Relaxed structures: Ca3PbO

In Ca3PbO, one O atom in 7 was replaced by N, P or Cl. All runs used one cell of 35 atoms, in which the atoms and the lattice relaxed.

N substituting for O in Ca3PbO (Pm-3m), 1 in 7, relaxed in r2SCAN (VASP):
{"group": "R-3", "cell": {"a": 18.159, "c": 8.411}, "sites": [["Ca", "9d", 0, 0.5, 0.5], ["Ca", "18f", 0.0237, 0.9064, 0.8359], ["Ca", "18f", 0.0244, 0.4052, 0.8337], ["Ca", "18f", 0.0709, 0.2138, 0.5002], ["N", "3a", 0, 0, 0], ["O", "18f", 0.0483, 0.8091, 0.6651], ["Pb", "3b", 0, 0, 0.5], ["Pb", "18f", 0.048, 0.8084, 0.1674]]}

P substituting for O in Ca3PbO (Pm-3m), 1 in 7, relaxed in r2SCAN (VASP):
{"group": "R-3", "cell": {"a": 18.437, "c": 8.525}, "sites": [["Ca", "9e", 0, 0.5, 0], ["Ca", "18f", 0.0226, 0.6194, 0.3336], ["Ca", "18f", 0.0253, 0.1272, 0.3219], ["Ca", "18f", 0.0721, 0.8555, 0.9994], ["O", "18f", 0.0492, 0.2418, 0.162], ["P", "3b", 0, 0, 0.5], ["Pb", "3a", 0, 0, 0], ["Pb", "18f", 0.048, 0.24, 0.668]]}

P substituting for O in Ca3PbO (Pm-3m), 1 in 7, relaxed in PBEsol (Quantum ESPRESSO):
{"group": "R-3", "cell": {"a": 18.255, "c": 8.442}, "sites": [["Ca", "9d", 0, 0.5, 0.5], ["Ca", "18f", 0.0225, 0.4032, 0.8337], ["Ca", "18f", 0.0253, 0.898, 0.8216], ["Ca", "18f", 0.0722, 0.2167, 0.4995], ["O", "18f", 0.0492, 0.8074, 0.6616], ["P", "3a", 0, 0, 0], ["Pb", "3b", 0, 0, 0.5], ["Pb", "18f", 0.0479, 0.8084, 0.1676]]}

Cl substituting for O in Ca3PbO (Pm-3m), 1 in 7, relaxed in r2SCAN (VASP):
{"group": "R-3", "cell": {"a": 18.369, "c": 8.504}, "sites": [["Ca", "9e", 0, 0.5, 0], ["Ca", "18f", 0.0219, 0.6197, 0.334], ["Ca", "18f", 0.0251, 0.1293, 0.317], ["Ca", "18f", 0.0734, 0.8556, 0.9993], ["Cl", "3b", 0, 0, 0.5], ["O", "18f", 0.0481, 0.2409, 0.1628], ["Pb", "3a", 0, 0, 0], ["Pb", "18f", 0.0472, 0.2366, 0.6658]]}

Cl substituting for O in Ca3PbO (Pm-3m), 1 in 7, relaxed in PBEsol (Quantum ESPRESSO):
{"group": "R-3", "cell": {"a": 18.188, "c": 8.418}, "sites": [["Ca", "9e", 0, 0.5, 0], ["Ca", "18f", 0.022, 0.6196, 0.334], ["Ca", "18f", 0.0251, 0.1292, 0.3173], ["Ca", "18f", 0.0733, 0.8556, 0.9993], ["Cl", "3b", 0, 0, 0.5], ["O", "18f", 0.0481, 0.2409, 0.1628], ["Pb", "3a", 0, 0, 0], ["Pb", "18f", 0.0472, 0.2365, 0.6657]]}
